Monoclinic MgBeS4 from first principles

MgBeS4 was built from MgBeTe4 (P21/c; itself made from MgO2 by substitution) by replacing Te by S.

How was it computed?
Structure relaxed by PBE in the program VASP. Also run on that structure: the hybrid HSE06@PBE (GPAW). Relaxed separately: the machine-learned potential PET-OMAD-S.

Computing times, on virtual CPUs of a shared server
Method | k-points | One run
PBE (VASP) | 4×4×4 | not given
HSE06@PBE (GPAW) | 2×2×2 | 76 s on 2 CPUs
PET-OMAD-S | n/a | under 1 s on 1 CPU
One run is the wall time to compute the 12-atom cell from scratch, at fixed geometry with those k-points, plus any analysis of its bands, orbitals and charges, which differs between methods.

A machine-learned potential finds that this structure, once disturbed, distorts and gains at least 9 meV per atom. The HSE06@PBE k-mesh misses a band edge, which was reached by a step of 0.09 eV along the PBE bands. The formation energy's elemental references include the S8 molecule.

Where are the atoms?
Monoclinic, P21/c (No. 14), with a = 5.806 Å, b = 5.848 Å, c = 5.856 Å, β = 90.3°
Be 2a (0, 0, 0)
Mg 2d (1/2, 0, 1/2)
S 4e (0.375, 0.412, 0.405), 4e (0.084, 0.885, 0.390)

Mg has 6 S at 2.54 to 2.58 Å; Be has 6 S at 2.31 to 2.43 Å.

What does the calculation predict?
Method | Band gap (eV) | Formation energy (eV/atom) | Volume per atom (Å³) | Bulk modulus (GPa)
PBE | 2.06 | −0.636 | 16.57 | n/a
HSE06@PBE | 3.07 | n/a | n/a | n/a
PET-OMAD-S | n/a | −0.741 | 15.98 | 77

In PBE the gap is indirect; the valence edge is mainly S p; the conduction edge is mainly S p.

What is known of its stability?
At 0 K, PET-OMAD-S finds no imaginary vibration at the zone centre.